Relaxed structures: PtPdTe2Se2

One point defect at a time was put into PtPdTe2Se2: Se-on-Pd antisite; Te vacancy (next to 1 Pd and 2 Pt). The perfect cell has 24 atoms. Its lattice was held, and the atoms relaxed.

PtPdTe2Se2 (Pm), relaxed in PBEsol (VASP):
{"group": "Pm", "cell": {"a": 4.907, "b": 3.908, "c": 6.77, "beta": 90.05}, "sites": [["Pd", "1a", 0.0118, 0, 0.8327], ["Pt", "1b", 0.0087, 0.5, 0.3338], ["Se", "1a", 0.2656, 0, 0.1707], ["Se", "1b", 0.2585, 0.5, 0.6636], ["Te", "1a", 0.7242, 0, 0.4985], ["Te", "1b", 0.7312, 0.5, 0.0007]]}

A neutral Se-on-Pd antisite in PtPdTe2Se2 (Pm), 24-atom cell, relaxed in PBEsol (VASP):
24
Lattice="-4.904 0 6.7677 4.9094 0 6.7722 -4.9067 7.816 -0.0022" pbc="T T T"
Se 0.051 0 1.134
Se -3.56 5.727 2.389
Te -1.381 3.912 3.414
Te -1.47 0 3.529
Pt 0.03 1.954 4.544
Pt -4.876 5.862 4.542
Se -3.443 0 5.376
Se 1.314 0 5.638
Se -3.594 3.918 5.593
Se 1.313 3.898 5.595
Te 3.552 2.018 6.701
Te -1.355 5.798 6.698
Te -1.339 1.968 6.785
Te -6.246 5.848 6.782
Pd 0.048 0 7.899
Pd -4.846 3.903 7.909
Pd 0.061 3.913 7.912
Se 1.273 1.964 9.024
Se -3.634 5.852 9.022
Se -3.557 2.089 9.159
Te -1.365 0 10.149
Te -1.378 3.904 10.184
Pt 0.06 1.948 11.243
Pt -4.846 5.868 11.24

A neutral Te vacancy (next to 1 Pd and 2 Pt) in PtPdTe2Se2 (Pm), 24-atom cell, relaxed in PBEsol (VASP):
23
Lattice="-4.904 0 6.7677 4.9094 0 6.7722 -4.9067 7.816 -0.0022" pbc="T T T"
Pd 0.014 0 1.104
Se -3.665 5.851 2.248
Te -1.355 0 3.371
Te -1.316 3.955 3.409
Pt 0.038 1.95 4.528
Pt -4.869 5.866 4.526
Se -3.702 0 5.568
Se 1.299 0 5.57
Se 1.378 3.784 5.665
Se -3.529 4.032 5.662
Te 3.558 1.997 6.666
Te -1.348 5.819 6.664
Te -1.293 1.914 6.832
Te -6.2 5.902 6.829
Pd 0.107 0 7.933
Pd -4.841 3.921 7.902
Pd 0.066 3.895 7.905
Se -3.662 1.965 9.018
Se 1.23 1.905 9.094
Se -3.677 5.911 9.092
Te -1.313 3.861 10.179
Pt 0.076 1.951 11.263
Pt -4.831 5.865 11.261
